Relaxed structures: MgCd2Se3

In MgCd2Se3, one Se atom in 12 (site 2 of 6) was replaced by P, S or As. All runs used one cell of 24 atoms, in which the atoms and the lattice relaxed.

MgCd2Se3 (Cm), relaxed in r2SCAN:
{"group": "Cm", "cell": {"a": 22.301, "b": 4.297, "c": 7.43, "beta": 109.46}, "sites": [["Cd", "2a", 0.0003, 0.5, 0.5004], ["Cd", "2a", 0.1654, 0, 0.8356], ["Cd", "2a", 0.3338, 0.5, 0.1687], ["Cd", "2a", 0.3341, 0, 0.6661], ["Mg", "2a", 0.0007, 0, 0.999], ["Mg", "2a", 0.1656, 0.5, 0.3295], ["Se", "2a", 0.1237, 0, 0.1321], ["Se", "2a", 0.1263, 0.5, 0.6191], ["Se", "2a", 0.2885, 0.5, 0.4555], ["Se", "2a", 0.2913, 0, 0.9583], ["Se", "2a", 0.4595, 0.5, 0.2851], ["Se", "2a", 0.4607, 0, 0.8007]]}

MgCd2Se3 (started in Cm), relaxed in PBEsol (doubtful: it relaxed to a cell whose proportions differ from the given one's by over 8%):
24
Lattice="-2.4614 4.2735 6.9566 2.4618 4.2736 -6.9565 -11.0811 -2.1373 -0.0013" pbc="T T T"
Se -8.623 2.136 -4.401
Se -4.921 4.273 -4.341
Cd -6.169 2.137 -3.472
Cd -2.449 4.273 -3.448
Se -9.898 0 -0.85
Se -2.458 0 -0.812
Se -6.11 2.137 -0.849
Se -9.897 4.273 -0.85
Se -2.458 4.273 -0.812
Se -6.11 6.41 -0.849
Cd -7.397 0 -0.012
Mg -3.672 2.136 -0.014
Cd -7.397 4.273 -0.012
Mg -0.002 4.274 -0.02
Mg -3.672 6.41 -0.014
Se -11.085 2.136 2.556
Se -3.702 2.137 2.563
Se -7.383 4.273 2.615
Se -3.701 6.41 2.563
Cd -8.631 2.136 3.484
Cd -1.235 2.137 3.474
Cd -4.911 4.273 3.508
Cd -1.235 6.41 3.474
Mg -2.464 4.274 6.937

P substituting for Se (site 2 of 6) in MgCd2Se3 (Cm), 1 in 12, spin-polarized, relaxed in r2SCAN:
24
Lattice="-2.4556 4.2645 6.9469 2.4562 4.2638 -6.9463 -11.2045 -2.1327 -0.0539" pbc="T T T"
Se -8.729 2.13 -4.451
Se -5.007 4.24 -4.384
Cd 1.199 2.132 -3.482
Cd -2.515 4.268 -3.462
Cd -6.312 2.131 -3.377
Se -10.02 0.001 -0.885
P -6.098 2.128 -0.852
Se -10.004 4.262 -0.877
Se -6.19 6.399 -0.857
Se -2.466 -0.011 -0.81
Se -2.476 4.274 -0.812
Cd -7.468 0.12 -0.12
Cd -7.452 4.145 -0.116
Mg -3.711 2.13 -0.042
Mg -0.019 4.269 -0.02
Mg -3.725 6.398 -0.04
Se -11.179 2.132 2.502
Se -3.721 2.133 2.54
Se -3.734 6.396 2.532
Se -7.46 4.288 2.565
Cd -8.704 2.132 3.447
Cd -1.248 2.132 3.474
Cd -4.97 4.26 3.488
Mg -2.461 4.26 6.925

P substituting for Se (site 2 of 6) in MgCd2Se3 (Cm), 1 in 12, spin-polarized, relaxed in PBEsol (doubtful: it relaxed to a cell whose proportions differ from the given one's by over 8%):
24
Lattice="-2.4217 4.2533 6.8786 2.4233 4.2535 -6.8783 -11.1154 -2.1287 -0.0756" pbc="T T T"
Se -8.668 2.124 -4.413
Se -4.981 4.224 -4.355
Cd -2.508 4.257 -3.442
Cd -6.269 2.125 -3.348
Se -9.923 -0.001 -0.898
P -6.067 2.121 -0.851
Se -9.904 4.25 -0.89
Se -6.165 6.382 -0.86
Se -2.451 -0.011 -0.815
Se -2.459 4.264 -0.817
Cd -7.395 0.122 -0.141
Mg -3.692 2.125 -0.056
Cd -7.375 4.131 -0.137
Mg -3.707 6.382 -0.053
Mg -0.01 4.259 -0.025
Se -11.082 2.125 2.471
Se -3.689 2.127 2.524
Se -7.402 4.28 2.526
Se -3.7 6.378 2.516
Cd -8.619 2.125 3.399
Cd -1.229 2.128 3.439
Cd -4.93 4.248 3.439
Cd -1.236 6.378 3.429
Mg -2.421 4.248 6.85

S substituting for Se (site 2 of 6) in MgCd2Se3 (Cm), 1 in 12, relaxed in r2SCAN:
24
Lattice="-2.4682 4.2818 6.9816 2.4683 4.282 -6.9817 -11.1056 -2.1412 0.0006" pbc="T T T"
Se -8.618 2.142 -4.408
Se -4.931 4.276 -4.363
Cd 1.229 2.143 -3.491
Cd -2.451 4.286 -3.453
Cd -6.169 2.141 -3.412
S -6.115 2.142 -0.851
Se -9.909 0.009 -0.838
Se -2.465 0.017 -0.792
Se -9.926 4.272 -0.847
Se -2.488 4.265 -0.802
Se -6.111 6.422 -0.843
Mg -11.096 -2.135 -0.006
Cd -7.371 0.054 -0.031
Mg -3.776 2.138 -0.049
Cd -7.383 4.228 -0.035
Mg -0.023 4.276 -0.021
Mg -3.67 6.426 -0.016
Se -3.725 2.141 2.533
Se -11.111 2.14 2.553
Se -7.397 4.288 2.618
Se -3.709 6.423 2.559
Cd -8.646 2.141 3.499
Cd -1.253 2.139 3.477
Cd -4.917 4.278 3.535

S substituting for Se (site 2 of 6) in MgCd2Se3 (Cm), 1 in 12, relaxed in PBEsol (doubtful: it relaxed to a cell whose proportions differ from the given one's by over 8%):
24
Lattice="-2.4528 4.2573 6.9311 2.4532 4.2576 -6.9311 -11.0392 -2.1292 -0.0002" pbc="T T T"
Se -8.566 2.129 -4.367
Se -4.903 4.251 -4.329
Cd 1.223 2.131 -3.469
Cd -6.132 2.128 -3.388
Cd -2.439 4.262 -3.43
S -6.1 2.13 -0.85
Se -9.833 0.009 -0.841
Se -2.45 0.02 -0.794
Se -9.851 4.247 -0.85
Se -2.475 4.237 -0.803
Se -6.089 6.384 -0.838
Mg -3.767 2.125 -0.052
Cd -7.324 0.054 -0.029
Cd -7.338 4.203 -0.033
Mg -0.017 4.251 -0.025
Mg -3.652 6.39 -0.018
Se -11.042 2.128 2.545
Se -3.702 2.128 2.527
Se -7.354 4.264 2.601
Se -3.688 6.386 2.554
Cd -1.242 2.127 3.448
Cd -8.591 2.129 3.474
Cd -4.889 4.252 3.507
Mg -13.474 2.135 6.921

As substituting for Se (site 2 of 6) in MgCd2Se3 (Cm), 1 in 12, spin-polarized, relaxed in r2SCAN:
24
Lattice="-2.4549 4.2802 6.9549 2.4557 4.28 -6.9546 -11.242 -2.1411 -0.0682" pbc="T T T"
Se -8.788 2.138 -4.479
Se -5.027 4.262 -4.392
Cd -6.352 2.139 -3.458
Cd -2.527 4.281 -3.474
Se -10.079 -0.005 -0.904
As -6.093 2.133 -0.85
Se -10.046 4.282 -0.889
Se -6.206 6.424 -0.871
Se -2.471 -0.024 -0.822
Se -2.465 4.303 -0.818
Cd -7.536 0.071 -0.118
Cd -7.505 4.211 -0.109
Mg -3.638 2.14 -0.017
Mg -0.01 4.29 -0.016
Mg -3.739 6.42 -0.043
Se -11.213 2.14 2.494
Se -3.745 6.419 2.532
Se -3.721 2.141 2.559
Se -7.481 4.297 2.567
Cd -8.735 2.139 3.44
Cd -1.242 2.145 3.485
Cd -4.983 4.279 3.48
Cd -1.261 6.416 3.464
Mg -2.472 4.27 6.926

As substituting for Se (site 2 of 6) in MgCd2Se3 (Cm), 1 in 12, spin-polarized, relaxed in PBEsol (doubtful: it relaxed to a cell whose proportions differ from the given one's by over 8%):
24
Lattice="-2.4305 4.2594 6.8949 2.4319 4.2597 -6.8946 -11.1677 -2.1316 -0.0802" pbc="T T T"
Se -8.735 2.128 -4.44
Se -5.001 4.237 -4.362
Cd -2.518 4.259 -3.455
Cd -6.319 2.129 -3.428
Se -9.997 -0.006 -0.912
Se -9.961 4.262 -0.897
Se -6.187 6.394 -0.872
As -6.062 2.121 -0.845
Se -2.45 4.286 -0.824
Cd -7.481 0.073 -0.129
Cd -7.447 4.187 -0.119
Mg -3.729 6.388 -0.05
Mg -3.615 2.131 -0.023
Mg -0.003 4.271 -0.021
Se -11.132 2.129 2.473
Se -3.695 2.131 2.549
Se -7.432 4.279 2.538
Se -3.715 6.387 2.52
Cd -8.666 2.127 3.402
Cd -4.952 4.259 3.439
Cd -1.245 6.383 3.432
Cd -1.229 2.137 3.453
Se -4.889 4.232 6.067
Mg -2.445 4.248 6.861
